Relaxed structures: GeSiSb2O

A uniaxial stress strained GeSiSb2O along [001]. Positive strain is tensile. Indices refer to the conventional cell of the ordered crystal (Cc). The atoms and the rest of the lattice relaxed, so that the only stress is the imposed one.

GeSiSb2O (Cc), -2% uniaxial strain along [001], relaxed in PBEsol (VASP):
{"group": "Cc", "cell": {"a": 11.346, "b": 6.381, "c": 6.312, "beta": 91.13}, "sites": [["Ge", "4a", 0.1377, 0.17, 0.7541], ["O", "4a", 0.4905, 0.2338, 0.1569], ["Sb", "4a", 0.1426, 0.2458, 0.1719], ["Sb", "4a", 0.3624, 0.2672, 0.6595], ["Si", "4a", 0.3668, 0.3327, 0.2502]]}

GeSiSb2O (Cc), -1% uniaxial strain along [001], relaxed in PBEsol (VASP):
{"group": "Cc", "cell": {"a": 11.326, "b": 6.428, "c": 6.376, "beta": 91.03}, "sites": [["Ge", "4a", 0.1382, 0.1675, 0.7562], ["O", "4a", 0.4912, 0.236, 0.1603], ["Sb", "4a", 0.1435, 0.2441, 0.17], ["Sb", "4a", 0.3607, 0.2703, 0.6562], ["Si", "4a", 0.3664, 0.3336, 0.2501]]}

GeSiSb2O (Cc), +1% uniaxial strain along [001], relaxed in PBEsol (VASP):
{"group": "Cc", "cell": {"a": 11.292, "b": 6.53, "c": 6.505, "beta": 90.8}, "sites": [["Ge", "4a", 0.3607, 0.3378, 0.7409], ["O", "4a", 0.0076, 0.2587, 0.3327], ["Sb", "4a", 0.1426, 0.2235, 0.8496], ["Sb", "4a", 0.3546, 0.2597, 0.3345], ["Si", "4a", 0.1345, 0.1643, 0.2496]]}

GeSiSb2O (Cc), +2% uniaxial strain along [001], relaxed in PBEsol (VASP):
{"group": "Cc", "cell": {"a": 11.279, "b": 6.539, "c": 6.569, "beta": 90.79}, "sites": [["Ge", "4a", 0.3604, 0.3375, 0.7402], ["O", "4a", 0.0075, 0.2596, 0.3295], ["Sb", "4a", 0.1431, 0.2217, 0.852], ["Sb", "4a", 0.3544, 0.2615, 0.3366], ["Si", "4a", 0.1347, 0.1647, 0.2491]]}

GeSiSb2O (Cc), +2% uniaxial strain along [001], other dimensions held, relaxed in PBEsol (VASP):
{"group": "Cc", "cell": {"a": 11.305, "b": 6.519, "c": 6.569, "beta": 90.79}, "sites": [["Ge", "4a", 0.1395, 0.1627, 0.7598], ["O", "4a", 0.4925, 0.2402, 0.1706], ["Sb", "4a", 0.1457, 0.2395, 0.1633], ["Sb", "4a", 0.3569, 0.2773, 0.6481], ["Si", "4a", 0.3654, 0.3352, 0.251]]}
